Relaxed structures from a DFT study of Mo on Ga's site in Ga2O3 (C2/m)

They can include metastable forms and reference structures, such as a clean host or a free molecule. Learned potentials proposed many of the starting structures, and made any amorphous part.

A periodic cell (Ga31MoO48, charge +2, net moment 1 μB), relaxed in HSE06:
80
Lattice="7.5168 1.5199 -5.6385 -6.1282 7.5993 -0.0024 4.7396 7.5993 5.6432" pbc="T T T"
O 3.437 6.068 -5.299
Ga 5.256 3.038 -4.614
Ga 5.315 6.071 -4.608
O 7.324 3.012 -4.218
O 1.205 7.652 -4.22
Ga 2.157 6.024 -3.957
Mo 2.253 9.133 -3.926
O 4.89 7.622 -3.465
O 5.025 1.529 -3.435
O 5.003 4.544 -3.445
O 2.561 3.059 -2.251
O 2.545 6.092 -2.18
O 8.686 7.61 -2.183
O 2.573 9.129 -2.166
O 2.538 12.173 -2.177
Ga 5.428 4.566 -1.658
Ga -0.666 6.086 -1.658
Ga 5.393 7.602 -1.68
Ga -0.683 9.129 -1.651
Ga 5.391 10.638 -1.686
O 0.299 4.557 -1.365
O 6.401 6.097 -1.383
O 0.32 7.614 -1.365
O 6.389 9.121 -1.406
O 0.313 10.647 -1.377
O 6.403 12.142 -1.399
Ga 2.222 1.556 -1.158
Ga 2.208 4.547 -1.052
Ga 8.298 9.124 -1.055
Ga 8.311 6.11 -1.035
Ga 2.179 7.532 -0.911
Ga 2.174 10.73 -0.914
O 4.084 4.547 -0.362
O -2.041 6.092 -0.381
O 4.066 7.604 -0.357
O -2.054 9.097 -0.383
O 4.067 10.657 -0.36
O 10.235 9.121 -0.33
O 4.09 13.709 -0.335
O 2.034 3.034 0.341
O -4.089 7.589 0.317
O 8.146 10.629 0.346
O 2.035 6.062 0.392
O 8.141 7.614 0.358
O 2.029 9.132 0.363
O 2.027 12.193 0.394
Ga -2.112 7.591 1.004
Ga -2.224 10.631 1.04
Ga 3.866 15.218 1.028
Ga 3.925 6.063 1.072
Ga 3.924 9.124 1.059
Ga 3.939 12.186 1.068
O -0.297 4.58 1.385
O 5.819 6.064 1.38
O -0.265 7.604 1.376
O 5.822 9.115 1.364
O -0.317 10.613 1.364
O 5.848 12.175 1.358
Ga 6.791 7.59 1.64
Ga 6.795 10.633 1.628
Ga 0.754 3.122 1.685
Ga 0.707 6.086 1.696
Ga 0.709 9.129 1.683
Ga 0.655 12.139 1.656
O 3.562 4.541 2.214
O 3.584 7.597 2.211
O -2.647 9.074 2.173
O 3.601 10.654 2.205
O 3.638 13.722 2.209
O 1.173 9.112 3.445
O 1.173 12.116 3.411
O 1.144 15.188 3.411
Ga 4.046 7.592 3.981
Ga 4.045 10.636 3.983
Ga -2.099 12.152 3.987
O 5.041 9.114 4.296
O -1.09 13.667 4.295
Ga 0.837 13.624 4.494
Ga 0.797 10.617 4.586
O 2.714 10.616 5.296

A periodic cell (Ga31MoO48, charge +1, net moment 2 μB), relaxed in HSE06:
80
Lattice="7.5168 1.5199 -5.6385 -6.1282 7.5993 -0.0024 4.7396 7.5993 5.6432" pbc="T T T"
O 3.417 6.071 -5.3
Ga 5.301 3.031 -4.606
Ga 5.291 6.073 -4.613
O 7.272 2.991 -4.228
O 1.164 7.692 -4.236
Ga 8.208 4.596 -3.965
Ga 2.1 6.091 -3.973
Mo 2.365 9.163 -3.893
O 4.818 7.646 -3.469
O 4.974 1.531 -3.435
O 4.985 4.553 -3.445
O 2.559 3.05 -2.23
O 2.536 6.099 -2.191
O 8.689 7.608 -2.194
O 2.533 12.168 -2.189
O 2.594 9.125 -2.054
Ga 5.424 4.57 -1.663
Ga -0.66 6.08 -1.673
Ga 5.378 7.607 -1.691
Ga -0.675 9.135 -1.672
Ga 5.374 10.625 -1.693
O 0.302 4.552 -1.37
O 6.397 6.106 -1.404
O 0.305 7.614 -1.355
O 6.388 9.118 -1.424
O 0.305 10.655 -1.37
O 6.394 12.128 -1.423
Ga 2.222 1.525 -1.133
Ga 2.204 4.553 -1.056
Ga 8.317 6.104 -1.039
Ga 8.307 9.118 -1.042
Ga 2.186 7.56 -0.94
Ga 2.185 10.7 -0.94
O 4.08 4.554 -0.367
O -2.01 6.061 -0.381
O -2.023 9.124 -0.376
O 4.086 7.592 -0.339
O 10.228 9.12 -0.345
O 4.085 10.663 -0.342
O 4.098 13.695 -0.349
O -4.018 7.58 0.213
O 8.159 7.609 0.345
O 2.012 3.032 0.352
O 2.029 6.068 0.382
O 2.03 9.131 0.408
O 8.152 10.635 0.352
O 2.021 12.184 0.383
Ga -2.123 7.587 0.957
Ga -2.243 10.628 1.03
Ga 3.932 15.227 1.036
Ga 3.929 6.071 1.06
Ga 3.929 9.124 1.07
Ga 3.943 12.178 1.057
O -0.321 4.577 1.393
O 5.828 6.065 1.369
O -0.287 7.596 1.395
O 5.835 9.125 1.362
O -0.335 10.61 1.385
O 5.851 12.184 1.363
Ga 6.81 7.594 1.624
Ga 6.814 10.648 1.644
Ga 0.702 6.074 1.686
Ga 0.696 9.122 1.695
Ga 0.658 12.135 1.662
O 3.559 4.541 2.199
O 3.586 7.594 2.214
O -2.726 9.045 2.17
O 3.598 10.655 2.212
O 3.638 13.711 2.197
O 1.166 12.12 3.421
O 1.179 15.186 3.381
O 1.167 9.11 3.453
Ga 4.046 7.588 3.986
Ga 4.045 10.633 3.987
Ga -2.098 12.147 3.972
O 5.039 9.11 4.276
O -1.093 13.66 4.263
Ga 0.832 13.65 4.514
Ga 0.79 10.618 4.6
O 2.711 10.622 5.294

A periodic cell (Ga31MoO48, net moment 1 μB), relaxed in HSE06:
80
Lattice="7.5168 1.5199 -5.6385 -6.1282 7.5993 -0.0024 4.7396 7.5993 5.6432" pbc="T T T"
O 3.414 6.084 -5.304
Ga 5.31 3.021 -4.597
Ga 5.296 6.063 -4.614
O 1.088 7.71 -4.251
O 7.195 2.972 -4.248
Ga 8.191 4.487 -3.971
Ga 2.082 6.195 -3.976
Mo 2.486 9.17 -3.855
O 4.843 7.642 -3.471
O 4.898 1.529 -3.43
O 4.951 4.559 -3.441
O 2.557 3.055 -2.226
O 2.532 6.106 -2.184
O 8.676 7.6 -2.205
O 2.529 12.16 -2.185
O 2.613 9.122 -1.983
Ga 5.421 4.568 -1.672
Ga -0.656 6.081 -1.688
Ga 5.376 7.606 -1.689
Ga -0.667 9.137 -1.698
Ga 5.371 10.621 -1.692
O 0.304 4.557 -1.37
O 6.392 6.103 -1.404
O 0.3 7.615 -1.352
O 6.388 9.117 -1.418
O 0.302 10.658 -1.367
O 6.388 12.125 -1.423
Ga 2.231 1.52 -1.131
Ga 2.205 4.556 -1.058
Ga 8.317 6.096 -1.048
Ga 8.309 9.115 -1.049
Ga 2.189 7.565 -0.94
Ga 2.191 10.693 -0.941
O 4.085 4.559 -0.365
O -1.99 6.049 -0.384
O -2 9.132 -0.381
O 10.198 9.12 -0.371
O 4.087 13.683 -0.361
O 4.1 7.588 -0.322
O 4.101 10.671 -0.324
O -3.978 7.574 0.158
O 2.018 3.031 0.344
O 8.158 7.601 0.332
O 2.033 6.07 0.387
O 2.036 9.131 0.44
O 8.152 10.645 0.351
O 2.02 12.175 0.384
Ga -2.121 7.582 0.939
Ga -2.246 10.627 1.023
Ga 3.945 15.236 1.041
Ga 3.933 6.075 1.066
Ga 3.935 9.129 1.084
Ga 3.957 12.187 1.059
O -0.313 4.528 1.393
O 5.835 6.069 1.365
O -0.285 7.575 1.392
O 5.845 9.146 1.363
O -0.337 10.608 1.389
O 5.863 12.226 1.375
Ga 6.817 7.607 1.615
Ga 6.818 10.686 1.647
Ga 0.69 6.031 1.675
Ga 0.684 9.109 1.697
Ga 0.66 12.135 1.66
O 3.568 4.541 2.198
O 3.603 7.597 2.228
O -2.714 9.042 2.167
O 3.613 10.665 2.22
O 3.602 13.704 2.197
O 1.156 12.121 3.42
O 1.181 15.184 3.365
O 1.15 9.115 3.453
Ga 4.052 7.59 4.009
Ga 4.047 10.637 3.998
Ga -2.101 12.145 3.975
O 5.044 9.116 4.27
O -1.095 13.656 4.252
Ga 0.833 13.654 4.519
Ga 0.785 10.625 4.61
O 2.699 10.633 5.282

A periodic cell (Ga31MoO48, charge +3), relaxed in DD-RSH-CAM:
80
Lattice="7.5168 1.5199 -5.6385 -6.1282 7.5993 -0.0024 4.7396 7.5993 5.6432" pbc="T T T"
O 3.45 6.085 -5.291
Ga 5.166 3.054 -4.637
Ga 5.346 6.075 -4.613
O 7.32 3.03 -4.237
O 1.19 7.622 -4.237
Ga 2.2 5.965 -3.954
Mo 2.049 9.124 -3.976
O 5.113 1.53 -3.452
O 5.023 4.543 -3.456
O 5.017 7.606 -3.464
O 2.526 3.071 -2.258
O 2.586 9.124 -2.338
O 2.52 6.09 -2.184
O 8.648 7.605 -2.172
O 2.517 12.164 -2.176
Ga 5.436 4.551 -1.664
Ga -0.67 6.091 -1.655
Ga 5.424 7.593 -1.667
Ga 5.422 10.65 -1.675
Ga -0.693 9.118 -1.635
O 0.285 4.559 -1.366
O 6.399 6.075 -1.363
O 0.337 7.617 -1.397
O 6.389 9.123 -1.388
O 0.327 10.627 -1.409
O 6.403 12.165 -1.381
Ga 2.209 1.595 -1.154
Ga 8.279 9.127 -1.064
Ga 2.2 4.548 -1.045
Ga 8.296 6.106 -1.027
Ga 2.176 7.499 -0.896
Ga 2.172 10.753 -0.899
O 4.085 4.533 -0.374
O -2.062 6.121 -0.383
O 4.056 7.609 -0.388
O -2.077 9.07 -0.39
O 4.06 10.646 -0.389
O 10.214 9.125 -0.336
O 4.069 13.721 -0.339
O 2.051 3.017 0.345
O 2.041 9.132 0.303
O 8.11 10.631 0.347
O 2.05 6.043 0.394
O 8.101 7.62 0.381
O 2.037 12.2 0.397
O -4.155 7.594 0.52
Ga 3.93 9.122 1.028
Ga -2.184 10.631 1.039
Ga 3.776 15.204 1.011
Ga 3.933 6.052 1.062
Ga -2.057 7.592 1.056
Ga 3.934 12.191 1.069
O -0.207 7.607 1.337
O -0.278 10.62 1.323
O -0.265 4.574 1.369
O 5.815 6.065 1.395
O 5.808 9.106 1.375
O 5.839 12.177 1.351
Ga 6.756 10.626 1.625
Ga 0.658 12.148 1.649
Ga 0.812 3.163 1.692
Ga 0.718 6.086 1.699
Ga 6.761 7.589 1.676
Ga 0.732 9.137 1.662
O 3.591 4.537 2.213
O 3.595 7.597 2.19
O -2.517 9.094 2.172
O 3.625 10.646 2.191
O 3.645 13.728 2.207
O 1.142 9.114 3.434
O 1.149 12.115 3.406
O 1.078 15.195 3.471
Ga 4.027 7.599 3.961
Ga 4.039 10.636 3.978
Ga -2.1 12.166 3.995
O 5.024 9.111 4.328
O -1.103 13.685 4.329
Ga 0.831 13.596 4.494
Ga 0.79 10.621 4.567
O 2.693 10.616 5.285

A periodic cell (Ga31MoO48, charge +2, net moment 1 μB), relaxed in DD-RSH-CAM:
80
Lattice="7.5168 1.5199 -5.6385 -6.1282 7.5993 -0.0024 4.7396 7.5993 5.6432" pbc="T T T"
O 3.447 6.065 -5.285
Ga 5.253 3.041 -4.623
Ga 5.326 6.07 -4.613
O 7.331 3.025 -4.228
O 1.21 7.635 -4.23
Ga 2.156 6.015 -3.955
Mo 2.21 9.13 -3.935
O 5.037 4.541 -3.451
O 4.946 7.613 -3.466
O 5.067 1.528 -3.443
O 2.523 3.056 -2.245
O 2.513 6.087 -2.175
O 8.647 7.61 -2.179
O 2.536 9.128 -2.185
O 2.507 12.175 -2.172
Ga 5.435 4.563 -1.66
Ga -0.663 6.086 -1.659
Ga 5.404 7.6 -1.677
Ga 5.402 10.639 -1.683
Ga -0.68 9.126 -1.649
O 0.293 4.558 -1.358
O 6.397 6.092 -1.372
O 0.314 7.613 -1.358
O 6.384 9.121 -1.391
O 0.308 10.644 -1.368
O 6.398 12.147 -1.384
Ga 2.214 1.557 -1.145
Ga 8.289 9.125 -1.052
Ga 2.203 4.547 -1.045
Ga 8.304 6.109 -1.03
Ga 2.176 7.53 -0.909
Ga 2.172 10.73 -0.912
O 4.08 4.547 -0.374
O -2.047 6.096 -0.391
O 4.061 7.604 -0.37
O -2.061 9.095 -0.393
O 4.062 10.656 -0.372
O 10.228 9.12 -0.339
O 4.082 13.708 -0.347
O 2.044 3.039 0.354
O 2.042 6.067 0.401
O -4.094 7.591 0.351
O 8.143 7.613 0.371
O 2.035 9.131 0.367
O 8.149 10.629 0.357
O 2.034 12.188 0.402
Ga -2.111 7.591 1.008
Ga 3.93 9.125 1.05
Ga -2.212 10.633 1.036
Ga 3.862 15.214 1.02
Ga 3.933 6.064 1.064
Ga 3.947 12.185 1.061
O -0.285 4.581 1.375
O 5.825 6.065 1.371
O -0.26 7.606 1.367
O 5.826 9.112 1.357
O -0.306 10.618 1.355
O 5.854 12.171 1.352
Ga 6.784 7.59 1.645
Ga 6.788 10.629 1.63
Ga 0.756 3.126 1.688
Ga 0.701 6.09 1.693
Ga 0.703 9.13 1.678
Ga 0.654 12.142 1.656
O 3.599 4.545 2.208
O 3.616 7.599 2.203
O -2.588 9.084 2.172
O 3.633 10.653 2.2
O 3.668 13.721 2.202
O 1.134 9.113 3.447
O 1.134 12.121 3.417
O 1.105 15.189 3.422
Ga 4.048 7.594 3.977
Ga 4.051 10.637 3.982
Ga -2.094 12.154 3.987
O 5.034 9.113 4.304
O -1.097 13.67 4.303
Ga 0.829 13.625 4.506
Ga 0.791 10.619 4.589
O 2.707 10.616 5.282

A periodic cell (Ga31MoO48, charge +1, net moment 2 μB), relaxed in DD-RSH-CAM:
80
Lattice="7.5168 1.5199 -5.6385 -6.1282 7.5993 -0.0024 4.7396 7.5993 5.6432" pbc="T T T"
O 3.433 6.069 -5.277
Ga 5.283 3.043 -4.613
Ga 5.31 6.077 -4.611
O 7.248 3.055 -4.26
O 1.133 7.617 -4.268
Ga 8.222 4.62 -3.969
Ga 2.1 6.052 -3.973
Mo 2.223 9.147 -3.924
O 4.94 7.62 -3.463
O 5.035 1.525 -3.442
O 5.014 4.554 -3.446
O 2.516 3.037 -2.228
O 2.502 6.084 -2.191
O 8.643 7.611 -2.194
O 2.5 12.168 -2.19
O 2.547 9.123 -2.099
Ga 5.435 4.562 -1.663
Ga -0.662 6.079 -1.669
Ga 5.408 7.6 -1.679
Ga -0.677 9.126 -1.66
Ga 5.404 10.637 -1.68
O 0.297 4.552 -1.359
O 6.401 6.09 -1.377
O 0.304 7.608 -1.356
O 6.387 9.119 -1.386
O 0.301 10.646 -1.36
O 6.396 12.148 -1.381
Ga 2.218 1.521 -1.114
Ga 2.204 4.545 -1.052
Ga 8.314 6.101 -1.042
Ga 8.3 9.122 -1.045
Ga 2.189 7.554 -0.948
Ga 2.185 10.698 -0.944
O 4.076 4.551 -0.38
O -2.024 6.074 -0.391
O 4.076 7.591 -0.361
O -2.038 9.12 -0.389
O 10.217 9.12 -0.355
O 4.075 10.66 -0.359
O 4.078 13.692 -0.365
O -4.03 7.584 0.275
O 2.037 3.042 0.366
O 2.041 6.079 0.389
O 8.159 7.605 0.358
O 2.04 9.127 0.403
O 8.158 10.632 0.365
O 2.034 12.171 0.392
Ga -2.133 7.592 0.985
Ga -2.22 10.634 1.034
Ga 3.907 15.209 1.026
Ga 3.934 6.072 1.054
Ga 3.927 9.122 1.06
Ga 3.942 12.17 1.051
O -0.298 4.588 1.371
O 5.833 6.067 1.355
O -0.277 7.609 1.372
O 5.832 9.114 1.351
O -0.311 10.626 1.369
O 5.849 12.161 1.356
Ga 6.8 7.591 1.631
Ga 6.801 10.63 1.643
Ga 0.697 6.094 1.674
Ga 0.693 9.132 1.681
Ga 0.665 12.147 1.66
O 3.607 4.553 2.201
O 3.619 7.597 2.207
O -2.595 9.085 2.178
O 3.632 10.647 2.21
O 3.65 13.699 2.196
O 1.121 12.139 3.428
O 1.131 15.189 3.396
O 1.122 9.117 3.453
Ga 4.046 7.592 3.981
Ga 4.054 10.632 3.99
Ga -2.089 12.157 3.978
O 5.036 9.107 4.29
O -1.097 13.672 4.281
Ga 0.828 13.659 4.536
Ga 0.79 10.63 4.6
O 2.699 10.628 5.276

A periodic cell (Ga31MoO48, net moment 1 μB), relaxed in DD-RSH-CAM:
80
Lattice="7.5168 1.5199 -5.6385 -6.1282 7.5993 -0.0024 4.7396 7.5993 5.6432" pbc="T T T"
O 3.422 6.081 -5.288
Ga 5.331 3.026 -4.598
Ga 5.3 6.069 -4.616
O 7.209 3.016 -4.265
O 1.092 7.654 -4.27
Ga 8.178 4.53 -3.978
Ga 2.069 6.144 -3.98
Mo 2.439 9.149 -3.862
O 4.885 7.638 -3.468
O 4.96 1.526 -3.434
O 4.992 4.562 -3.444
O 2.517 3.046 -2.22
O 2.494 6.096 -2.187
O 8.636 7.603 -2.203
O 2.491 12.166 -2.191
O 2.557 9.127 -1.987
Ga 5.428 4.569 -1.669
Ga -0.655 6.08 -1.681
Ga 5.388 7.603 -1.684
Ga -0.664 9.133 -1.686
Ga 5.383 10.628 -1.683
O 0.301 4.556 -1.359
O 6.393 6.1 -1.39
O 6.382 9.117 -1.401
O 0.29 10.656 -1.353
O 6.388 12.132 -1.4
O 0.294 7.611 -1.342
Ga 2.223 1.514 -1.119
Ga 2.202 4.553 -1.052
Ga 8.316 6.095 -1.045
Ga 8.309 9.116 -1.04
Ga 2.185 7.562 -0.945
Ga 2.182 10.696 -0.943
O 4.076 4.557 -0.377
O -2.001 6.053 -0.393
O -2.013 9.138 -0.389
O 10.2 9.119 -0.374
O 4.08 13.675 -0.374
O 4.089 7.587 -0.337
O 4.086 10.665 -0.339
O -3.977 7.582 0.173
O 8.169 7.601 0.341
O 2.026 3.038 0.361
O 2.039 6.079 0.395
O 2.041 9.127 0.449
O 8.168 10.645 0.363
O 2.027 12.166 0.393
Ga -2.132 7.587 0.942
Ga -2.238 10.631 1.023
Ga 3.96 12.177 1.048
Ga 3.957 15.227 1.039
Ga 3.94 6.079 1.057
Ga 3.937 9.126 1.077
O 5.842 6.068 1.349
O 5.849 9.133 1.347
O -0.309 4.558 1.38
O -0.29 7.592 1.381
O -0.328 10.617 1.38
O 5.864 12.19 1.363
Ga 6.816 7.601 1.61
Ga 6.82 10.66 1.645
Ga 0.684 6.06 1.67
Ga 0.679 9.119 1.694
Ga 0.659 12.139 1.66
O 3.609 4.55 2.195
O 3.638 7.596 2.222
O -2.657 9.058 2.173
O 3.645 10.659 2.217
O 3.638 13.691 2.194
O 1.114 12.132 3.429
O 1.143 15.186 3.365
O 1.11 9.114 3.458
Ga 4.059 7.59 4.007
Ga 4.055 10.637 3.997
Ga -2.092 12.147 3.975
O 5.039 9.115 4.274
O -1.099 13.659 4.26
Ga 0.825 13.664 4.534
Ga 0.786 10.627 4.616
O 2.696 10.642 5.271
